Orthorhombic Ru3GaAl2 from first principles

The starting structure is a calculated one from the Alexandria database (agm005708183).

How was it computed?
Our DFT code relaxed the cell in r2SCAN, with our DFT code's soft PAW datasets, plane waves to 500 eV, Gaussian smearing of 0.1 eV. That geometry also served for the hybrid HSE06 (our DFT code). A copy was also relaxed with PBEsol (our DFT code) and the machine-learned potential SevenNet-0.

Computing times, on virtual CPUs of a shared AMD EPYC server
Method | k-points | One run
r2SCAN (our DFT code) | 10×10×13 | 66 s on 1 CPU
r2SCAN (VASP) | 10×10×13 | not given
PBEsol (our DFT code) | 10×10×13 | 36 s on 1 CPU
OFR2 (VASP) | 10×10×13 | not given
r2SCAN+SOC (our DFT code) | 10×10×13 | 78 s on 2 CPUs
HSE06 (our DFT code) | 10×10×12 | 40 s on 12 CPUs
HSE03 (our DFT code) | 10×10×12 | 37 s on 12 CPUs
SevenNet-0 | n/a | under 1 s on 1 CPU
One run is the wall time to compute the 6-atom cell from scratch, at fixed geometry with those k-points, plus any analysis of its bands, orbitals and charges, which differs between methods.

HSE06 tends to make a metal's bands too wide and its moments too large, so a GGA is often nearer to measurement. The density of states is a broadened average over interpolated bands, and can be 20% or more from the value at the Fermi level itself.

Where are the atoms?
The crystal is orthorhombic (Cmmm). Its primitive cell in fractional coordinates:
a, b, c = 6.681, 6.681, 2.988 Å; α, β, γ = 90°, 90°, 143.17°
Al 0.8314 0.1686 0.5
Al 0.1686 0.8314 0.5
Ga 0.5 0.5 0.5
Ru 0 0 0
Ru 0.6657 0.3343 0
Ru 0.3343 0.6657 0

What is known of its stability?
At 0 K, PBEsol finds no imaginary vibration at the zone centre.

What does the calculation predict?
Property | Method and value
Formation energy (eV/atom) | r2SCAN gives −0.594, PBEsol gives −0.531, SevenNet-0 gives −0.580
Volume per atom (Å³) | r2SCAN gives 13.33, PBEsol gives 13.23, SevenNet-0 gives 13.72
Bulk modulus (GPa) | PBEsol gives 224, SevenNet-0 gives 173
Density of states at E_F (states/eV per atom) | r2SCAN gives 0.78, HSE06 gives 0.66, PBEsol gives 0.80
Shear modulus (GPa) | PBEsol gives 113, SevenNet-0 gives 55
Debye temperature from elasticity (K) | PBEsol gives 499, SevenNet-0 gives 355
Highest phonon at Γ (cm⁻¹) | PBEsol gives 344, SevenNet-0 gives 300

It has no band gap in r2SCAN, and the states at the Fermi level are mainly Ru d. It has none in HSE06 or HSE03 either.